Relaxed structures: TiTa

Films of TiTa were cut with (110) or (101) faces. Each has the bulk's composition, and bare surfaces. Indices refer to the conventional cell of the ordered crystal (P4/mmm). On the cubic axes of the simpler crystal in which Ti and Ta aren't told apart, (110) is of the type {100} and (101) is of the type {111}. The in-plane lattice was held at the bulk's, and all atoms relaxed.

TiTa (P4/mmm), relaxed in r2SCAN:
{"group": "P4/mmm", "cell": {"a": 4.661, "c": 6.469}, "sites": [["Ta", "2f", 0, 0.5, 0], ["Ta", "2h", 0.5, 0.5, 0.2512], ["Ti", "2e", 0, 0.5, 0.5], ["Ti", "2g", 0, 0, 0.2383]]}

TiTa (P4/mmm), relaxed in PBEsol:
{"group": "P4/mmm", "cell": {"a": 4.614, "c": 6.418}, "sites": [["Ta", "2f", 0, 0.5, 0], ["Ta", "2h", 0.5, 0.5, 0.2522], ["Ti", "2e", 0, 0.5, 0.5], ["Ti", "2g", 0, 0, 0.2391]]}

The (110) surface of TiTa (P4/mmm), 8.2 Å film, relaxed in r2SCAN:
20
Lattice="6.4678 0 0 0 6.5915 0 0 0 19.5296" pbc="T T F"
Ti 1.603 3.296 6.56
Ti 4.865 3.296 6.56
Ta 1.661 0 6.69
Ta 4.807 0 6.69
Ta 0 1.661 8.085
Ti 3.234 1.717 8.143
Ta 0 4.931 8.085
Ti 3.234 4.874 8.143
Ti 1.579 0 9.765
Ti 4.889 0 9.765
Ta 1.581 3.296 9.765
Ta 4.886 3.296 9.765
Ta 0 1.661 11.444
Ti 3.234 1.717 11.387
Ta 0 4.931 11.444
Ti 3.234 4.874 11.387
Ta 1.661 0 12.84
Ta 4.807 0 12.84
Ti 1.603 3.296 12.969
Ti 4.865 3.296 12.969

The (110) surface of TiTa (P4/mmm), 8.2 Å film, relaxed in PBEsol:
20
Lattice="6.4183 0 0 0 6.5253 0 0 0 19.5296" pbc="T T F"
Ti 1.588 3.263 6.582
Ti 4.83 3.263 6.582
Ta 1.648 0 6.703
Ta 4.77 0 6.703
Ta 0 1.646 8.097
Ti 3.209 1.692 8.145
Ti 3.209 4.834 8.145
Ta 0 4.879 8.097
Ti 1.568 0 9.765
Ti 4.85 0 9.765
Ta 1.582 3.263 9.765
Ta 4.837 3.263 9.765
Ta 0 1.646 11.432
Ti 3.209 1.692 11.384
Ti 3.209 4.834 11.384
Ta 0 4.879 11.432
Ta 1.648 0 12.827
Ta 4.77 0 12.827
Ti 1.588 3.263 12.947
Ti 4.83 3.263 12.947

The (101) surface of TiTa (P4/mmm), 10.3 Å film, relaxed in r2SCAN:
22
Lattice="7.9722 0 0 0 4.6609 0 0 0 22.3531" pbc="T T F"
Ti 4.261 0 6.552
Ta 7.952 2.33 6.776
Ti 1.284 0 7.494
Ta 5.288 2.33 7.594
Ti 6.62 0 8.203
Ta 2.509 2.33 8.182
Ta 3.831 0 9.157
Ti 7.853 2.33 9.397
Ta 5.112 2.33 10.239
Ti 1.256 0 10.379
Ti 6.514 0 11.177
Ta 2.528 2.33 11.177
Ti 3.8 0 11.974
Ta 7.916 2.33 12.114
Ti 5.175 2.33 12.956
Ta 1.225 0 13.196
Ti 6.408 0 14.15
Ta 2.546 2.33 14.171
Ta 7.74 2.33 14.759
Ti 3.772 0 14.859
Ta 5.076 2.33 15.577
Ti 0.794 0 15.801

The (101) surface of TiTa (P4/mmm), 10.3 Å film, relaxed in PBEsol:
22
Lattice="7.9047 0 0 0 4.6141 0 0 0 22.3531" pbc="T T F"
Ti 4.117 0 6.623
Ta 0.002 2.307 6.809
Ti 1.245 0 7.542
Ta 5.246 2.307 7.579
Ti 6.545 0 8.242
Ta 2.52 2.307 8.239
Ta 3.843 0 9.22
Ti 7.806 2.307 9.398
Ta 5.119 2.307 10.236
Ti 1.28 0 10.362
Ti 6.459 0 11.177
Ta 2.507 2.307 11.177
Ti 3.733 0 11.991
Ta 7.799 2.307 12.117
Ti 5.111 2.307 12.955
Ta 1.17 0 13.133
Ti 6.373 0 14.111
Ta 2.493 2.307 14.114
Ti 3.768 0 14.811
Ta 7.672 2.307 14.774
Ta 5.011 2.307 15.544
Ti 0.896 0 15.73
